Computed properties of NbV6Mo2 (C2/m)

The starting structure is a calculated one from the Alexandria database (agm005709272).

How was it computed?
We optimised the atoms and lattice with plane-wave r2SCAN in our DFT code, keeping the symmetry. We then ran the hybrid HSE06 (our DFT code) on the result. For comparison we relaxed it with PBEsol (our DFT code) and the machine-learned potential PET-MAD-S 1.6.

Computing times, on virtual CPUs of a shared AMD EPYC server
Method | k-points | One run
r2SCAN (our DFT code) | 12×12×4 | 2.4 min on 1 CPU
r2SCAN (VASP) | 12×12×4 | not given
PBEsol (our DFT code) | 12×12×4 | 97 s on 1 CPU
r2SCAN+D3(BJ)-ATM+SOC (our DFT code) | 12×12×4 | 2.1 min on 4 CPUs
HSE06 (our DFT code) | 11×11×4 | 2.4 min on 12 CPUs
HISS (our DFT code) | 11×11×4 | 3.3 min on 12 CPUs
PET-MAD-S 1.6 | n/a | under 1 s on 1 CPU
One run is the wall time to compute the 9-atom cell from scratch, at fixed geometry with those k-points, plus any analysis of its bands, orbitals and charges, which differs between methods.

HSE06 tends to make a metal's bands too wide and its moments too large, so a GGA is often nearer to measurement. The density of states is a broadened average over interpolated bands, and can be 20% or more from the value at the Fermi level itself.

Where are the atoms?
Monoclinic, C2/m (No. 12), with a = 9.610 Å, b = 3.061 Å, c = 9.177 Å, β = 107.4°
V 4i (0.010, 0, 0.341), 4i (0.332, 0, 0.120), 4i (0.337, 0, 0.443)
Nb 2a (0, 0, 0)
Mo 4i (0.676, 0, 0.231)

What does the calculation predict?
Property | Method and value
Formation energy (eV/atom) | r2SCAN gives −0.050, PBEsol gives −0.047, PET-MAD-S 1.6 gives −0.073
Volume per atom (Å³) | r2SCAN gives 14.31, PBEsol gives 13.98, PET-MAD-S 1.6 gives 14.55
Bulk modulus (GPa) | PBEsol gives 209, PET-MAD-S 1.6 gives 159
Density of states at E_F (states/eV per atom) | r2SCAN gives 1.23, HSE06 gives 0.96, PBEsol gives 1.26
Shear modulus (GPa) | PBEsol gives 54, PET-MAD-S 1.6 gives 49
Debye temperature from elasticity (K) | PBEsol gives 368, PET-MAD-S 1.6 gives 350
Highest phonon at Γ (cm⁻¹) | PBEsol gives 281, PET-MAD-S 1.6 gives 266

It has no band gap in r2SCAN, and the states at the Fermi level are mainly V d. It has none in HSE06 or HISS either.

What is known of its stability?
At 0 K, PBEsol finds no imaginary vibration at the zone centre.